Relaxed structures: Zn4S3Se

In Zn4S3Se, one S atom in 12 (site 1 of 6) was replaced by Br or I. All runs used one cell of 32 atoms, in which the atoms and the lattice relaxed.

Zn4S3Se (Cm), relaxed in r2SCAN:
{"group": "Cm", "cell": {"a": 26.119, "b": 3.857, "c": 6.681, "beta": 104.8}, "sites": [["S", "2a", 0.0309, 0, 0.367], ["S", "2a", 0.0336, 0.5, 0.8646], ["S", "2a", 0.1549, 0.5, 0.6521], ["S", "2a", 0.1551, 0, 0.158], ["S", "2a", 0.2802, 0.5, 0.4444], ["S", "2a", 0.4069, 0, 0.4104], ["Se", "2a", 0.2801, 0, 0.9483], ["Se", "2a", 0.4087, 0.5, 0.9053], ["Zn", "2a", 0.0001, 0.5, 0.502], ["Zn", "2a", 0.005, 0, 0.0039], ["Zn", "2a", 0.1236, 0, 0.4587], ["Zn", "2a", 0.1264, 0.5, 0.9582], ["Zn", "2a", 0.2473, 0.5, 0.7363], ["Zn", "2a", 0.2473, 0, 0.2571], ["Zn", "2a", 0.3733, 0.5, 0.531], ["Zn", "2a", 0.3765, 0, 0.0528]]}

Zn4S3Se (Cm), relaxed in PBEsol:
{"group": "Cm", "cell": {"a": 25.963, "b": 3.833, "c": 6.64, "beta": 104.8}, "sites": [["S", "2a", 0.0309, 0, 0.3671], ["S", "2a", 0.0337, 0.5, 0.8645], ["S", "2a", 0.1549, 0.5, 0.652], ["S", "2a", 0.1549, 0, 0.158], ["S", "2a", 0.2802, 0.5, 0.444], ["S", "2a", 0.4069, 0, 0.4109], ["Se", "2a", 0.2801, 0, 0.9485], ["Se", "2a", 0.4087, 0.5, 0.9051], ["Zn", "2a", 0.0001, 0.5, 0.502], ["Zn", "2a", 0.0051, 0, 0.0039], ["Zn", "2a", 0.1236, 0, 0.4587], ["Zn", "2a", 0.1264, 0.5, 0.9582], ["Zn", "2a", 0.2472, 0, 0.2572], ["Zn", "2a", 0.2472, 0.5, 0.7359], ["Zn", "2a", 0.3732, 0.5, 0.5306], ["Zn", "2a", 0.3766, 0, 0.0533]]}

Br substituting for S (site 1 of 6) in Zn4S3Se (Cm), 1 in 12, relaxed in r2SCAN:
32
Lattice="-0.0009 -7.7945 -0.0025 1.7231 3.8953 -6.5279 11.4553 -1.9452 6.5396" pbc="T T T"
Zn 4.478 -1.937 -4.563
Zn 4.463 1.936 -4.567
Zn 0.928 -1.714 -3.097
Zn 0.929 1.701 -3.087
S 3.187 -5.852 -2.614
S 3.189 -1.939 -2.614
Zn 7.047 -5.84 -1.563
Zn 7.06 -1.95 -1.551
Zn 3.736 -3.895 -1.396
Zn 3.76 0.002 -1.383
S 9.34 -1.948 -0.997
S 9.34 1.949 -1.025
S 6.005 -3.895 -0.745
S 6.018 0.002 -0.741
Zn 13.09 -1.95 -0.021
Se 2.269 -3.898 0.576
Se 2.288 0.004 0.592
Zn 9.249 -5.845 1.291
Zn 9.527 -1.948 1.357
Zn 6.226 -3.888 1.582
Zn 6.22 -0.006 1.588
Br 11.837 -5.848 2
S 11.817 -1.948 1.967
S 8.489 -3.876 2.248
S 8.482 -0.02 2.248
Se 5.133 -5.842 2.538
Se 5.116 -1.949 2.537
Zn 8.6 -7.778 4.607
Zn 8.604 -3.907 4.608
S 10.893 -7.765 5.218
S 10.9 -3.92 5.218
Zn 11.491 -1.945 6.272

Br substituting for S (site 1 of 6) in Zn4S3Se (Cm), 1 in 12, relaxed in PBEsol:
32
Lattice="-0.0014 -7.7466 -0.001 1.7122 3.8728 -6.4865 11.3795 -1.9338 6.4975" pbc="T T T"
Zn 4.446 -1.926 -4.532
Zn 4.429 1.925 -4.537
Zn 0.918 -1.723 -3.088
Zn 0.919 1.715 -3.081
S 3.164 -5.816 -2.592
S 3.167 -1.927 -2.595
Zn 7.003 -5.803 -1.549
Zn 7.018 -1.938 -1.536
Zn 3.711 -3.871 -1.388
Zn 3.74 0.001 -1.377
S 9.285 -1.935 -0.988
S 9.282 1.939 -1.022
S 5.966 -3.87 -0.743
S 5.984 0.003 -0.737
Zn 13.003 -1.937 -0.018
Se 2.254 -3.876 0.573
Se 2.273 0.003 0.584
Zn 9.195 -5.809 1.285
Zn 9.465 -1.935 1.352
Zn 6.183 -3.863 1.571
Zn 6.182 -0.005 1.576
Br 11.755 -5.811 1.988
S 11.742 -1.935 1.959
S 8.43 -3.85 2.234
S 8.427 -0.021 2.234
Se 5.099 -5.806 2.526
Se 5.079 -1.935 2.521
Zn 8.544 -7.732 4.578
Zn 8.546 -3.884 4.578
S 10.822 -7.717 5.184
S 10.826 -3.899 5.184
Zn 11.402 -1.934 6.243

I substituting for S (site 1 of 6) in Zn4S3Se (Cm), 1 in 12, relaxed in r2SCAN (doubtful: the cell, or its vacuum, may be too small for this result):
32
Lattice="0.0001 -7.778 0.0002 1.7203 3.8892 -6.5249 11.5168 -1.9449 6.5562" pbc="T T T"
Zn 4.473 -1.93 -4.564
Zn 4.466 1.931 -4.564
Zn 0.989 -1.372 -2.889
Zn 0.986 1.381 -2.897
S 3.242 -5.855 -2.588
S 3.246 -1.924 -2.588
Zn 7.071 -5.823 -1.561
Zn 7.065 -1.957 -1.561
Zn 3.734 -3.89 -1.386
Zn 3.829 0 -1.358
S 9.331 -1.949 -1.008
S 9.35 1.948 -1.013
S 6.009 -3.892 -0.738
S 6.073 0.001 -0.725
Zn 0.15 -0.002 -0.451
Zn 13.115 -1.944 -0.029
Se 2.244 -3.889 0.571
Se 2.338 0 0.59
Zn 9.396 -5.835 1.33
Zn 9.541 -1.944 1.349
Zn 6.248 -3.884 1.587
Zn 6.243 -0.006 1.602
S 11.816 -1.944 1.888
I 11.978 -5.833 2.056
S 8.497 -3.876 2.241
S 8.496 -0.014 2.245
Se 5.138 -5.829 2.531
Se 5.131 -1.95 2.535
Zn 8.629 -7.767 4.61
Zn 8.618 -3.902 4.608
S 10.89 -7.724 5.235
S 10.883 -3.945 5.234

I substituting for S (site 1 of 6) in Zn4S3Se (Cm), 1 in 12, relaxed in PBEsol (doubtful: the cell, or its vacuum, may be too small for this result):
32
Lattice="0 -7.737 0.0001 1.7122 3.8686 -6.4911 11.435 -1.9343 6.5151" pbc="T T T"
Zn 4.447 -1.921 -4.538
Zn 4.436 1.921 -4.54
Zn 0.97 -1.441 -2.921
Zn 0.969 1.448 -2.927
S 3.21 -5.824 -2.576
S 3.214 -1.913 -2.577
Zn 7.027 -5.792 -1.552
Zn 7.026 -1.946 -1.549
Zn 3.717 -3.869 -1.385
Zn 3.797 0 -1.358
S 9.283 -1.938 -1
S 9.295 1.937 -1.013
S 5.974 -3.87 -0.738
S 6.029 0.001 -0.727
Zn 0.124 -0.001 -0.408
Zn 13.034 -1.934 -0.032
Se 2.237 -3.87 0.564
Se 2.316 0.001 0.581
Zn 9.296 -5.804 1.312
Zn 9.478 -1.933 1.342
Zn 6.207 -3.862 1.574
Zn 6.199 -0.006 1.587
S 11.751 -1.933 1.893
I 11.891 -5.802 2.046
S 8.445 -3.85 2.231
S 8.44 -0.019 2.233
Se 5.105 -5.797 2.519
Se 5.093 -1.939 2.521
Zn 8.567 -7.727 4.581
Zn 8.559 -3.88 4.58
S 10.827 -7.688 5.2
S 10.823 -3.919 5.2
